Mg2MoO5 (C2)

This crystal was derived from Ca2MoO5 (C2) by replacing Ca by Mg.

Method
VASP relaxed the cell in HSE06, with PBE PAW potentials (O, Mg, Mo_sv), a 520 eV cutoff, Gaussian smearing of 0.02 eV, 25% exact exchange screened at 0.2 1/Å, and energies, forces and stresses corrected to twice the k-points along each axis by r2SCAN's change. A copy was also relaxed with r2SCAN (VASP), the machine-learned potential CHGNet 0.3.0 and PBEsol (GPAW).

Computing times, on virtual CPUs of a shared AMD EPYC server
Method | k-points | One run
HSE06 (VASP) | 4×4×3 | not given
PBEsol (GPAW) | 6×6×5 | 3.2 min on 6 CPUs
r2SCAN (VASP) | 6×6×5 | not given
HSE06+BSE (VASP) | 6×6×5 | not given
CHGNet 0.3.0 | n/a | under 1 s on 1 CPU
One run is the wall time to compute the 8-atom cell from scratch, at fixed geometry with those k-points, plus any analysis of its bands, orbitals and charges, which differs between methods. Semilocal runs correct the energies, forces and stresses of HSE06 (VASP) for a coarse k-mesh, and a single run's time leaves them out. The time of a method with +BSE in its name includes its semilocal bands and screening, but not the run whose gap it borrows.

The HSE06 k-mesh is coarse, which can put its gap about 0.05 eV off.

Structure
data_Mg2MoO5
_symmetry_space_group_name_H-M 'C2'
_symmetry_Int_Tables_number 5
_cell_length_a 10.039
_cell_length_b 3.91
_cell_length_c 6.137
_cell_angle_alpha 90
_cell_angle_beta 127.34
_cell_angle_gamma 90
loop_
_atom_site_label
_atom_site_fract_x
_atom_site_fract_y
_atom_site_fract_z
O1 0 0.4994 0
O2 0.0562 0.0085 0.7655
O3 0.2287 0.011 0.3157
Mg1 0.1782 0.0072 0.6077
Mo1 0 0.9468 0

Mg has 5 O at 1.97 to 2.14 Å; Mo has 6 O at 1.75 to 2.16 Å.

Stability
At 0 K, CHGNet 0.3.0 finds it unstable, with imaginary vibration in a supercell of 64 atoms (down to 45i cm⁻¹).

Properties
Property | HSE06 | r2SCAN | CHGNet 0.3.0 | PBEsol
Band gap (eV) | 3.86 | 2.63 | n/a | 2.33
Formation energy (eV/atom) | −2.369 | −2.558 | n/a | −2.347
Volume per atom (Å³) | 11.97 | 11.92 | 12.46 | 11.98
Bulk modulus (GPa) | n/a | n/a | 78 | n/a
Harmonic-mean hole mass (m_e) | n/a | 2.66 | n/a | 2.61

In HSE06 the gap is indirect; the valence edge is mainly O p. Excitons were added by the Bethe-Salpeter equation (HSE06+BSE, in VASP), on r2SCAN bands moved rigidly to the gap of HSE06. In tests, such excitons' binding energies lay 10 to 90% above those of published calculations. The ions are held still. In a polar crystal their screening weakens the real binding, at times severalfold if it is well under 1 eV. HSE06's gap is often 1 to 3 eV too narrow in a wide-gap crystal, and about 1 eV in a thin film, which puts the excitons too low by as much, and an index up to 15% too high. In HSE06+BSE, the lowest direct exciton's binding energy is 1.54 eV and the lowest bright exciton's energy is 3.05 eV. The binding energy counts from the smallest direct gap, and that exciton is dark or weak.